Crystal record: Au2CuSn (Pm)

Au2CuSn was built from Au2InSn (Pm) by replacing In by Cu.

Structure relaxed by PBEsol in our DFT code. Relaxed separately: the machine-learned potential MACE-MPA-0.

Computing times, on virtual CPUs of a shared Intel Xeon server
Method | k-points | One run
PBEsol (our DFT code) | 11×10×8 | 4.1 min on 1 CPU
HLE17 (VASP) | 11×10×8 | not given
HSE06 (our DFT code) | 9×8×7 | 3.1 min on 4 CPUs
HSEsol (our DFT code) | 9×8×7 | 2.3 min on 4 CPUs
MACE-MPA-0 | n/a | under 1 s on 1 CPU
One run is the wall time to compute the 4-atom cell from scratch, at fixed geometry with those k-points, plus any analysis of its bands, orbitals and charges, which differs between methods.

The cell's proportions changed by 55% as it relaxed. A machine-learned potential finds that this structure, once disturbed, distorts and gains at least 34 meV per atom. The relaxed crystal lies within 0.1 Å of the higher symmetry Pmm2. In a test of crystals so near a higher symmetry, about one in twenty had stopped over 1 meV per atom short of its minimum. The plasma energy is the unscreened one, from the bands' slopes on the Fermi surface, which was sampled on a fine grid of its own, and not on the k-mesh. It is not the plasmon's energy, which is shifted by transitions between bands. Among metals that have been measured, Drude fits to optical data mostly come within 10% of such values for simple and noble metals. They are up to about 40% lower for transition metals and their compounds, and lower still for strongly correlated ones. The mean over directions is a root mean square. Spin-orbit coupling can matter with Au: in tests on metals with 5d elements, it lowered the plasma energy by 5% typically and 17% at most. The product ρλ of resistivity and mean free path follows from the Fermi surface alone, which was sampled on a fine grid of its own, and not on the k-mesh. It assumes one mean free path λ for all electrons, and gives neither ρ nor λ by itself. The smaller it is, the less resistivity a thin film's or wire's surfaces add. As a guide to real films it is rough: among metals that have been measured, fits to resistivity against thickness match it for some, and are larger for most, at times tenfold. The mean over directions is a harmonic one. Spin-orbit coupling can matter with Au: in tests on W and Pt, it raised ρλ by 10 to 25%.

Method | Formation energy (eV/atom) | Volume per atom (Å³) | Drude plasma energy (mean over directions), in eV | Resistivity times mean free path, ρλ (mean over directions), in 10⁻¹⁶ Ω m²
PBEsol | 0.008 | 17.87 | 6.91 | 11.0
MACE-MPA-0 | 0.002 | 19.57 | n/a | n/a

It has no band gap in PBEsol. It has none in HSE06 or HSEsol either. r2SCAN in our DFT code has no result, as it relaxes the parent to another structure.

At 0 K, PBEsol finds no imaginary vibration at the zone centre, though MACE-MPA-0 finds almost no stiffness against one strain.

{"space_group": "Pm (No. 6)", "abc_angstrom": [3.137, 4.152, 5.488], "angles": [90, 90.33, 90], "sites": [["Cu", "1a", 0.4206, 0, 0.4678], ["Sn", "1b", 0.4177, 0.5, 0.8333], ["Au", "1a", 0.9173, 0, 0.0495], ["Au", "1b", 0.919, 0.5, 0.393]]}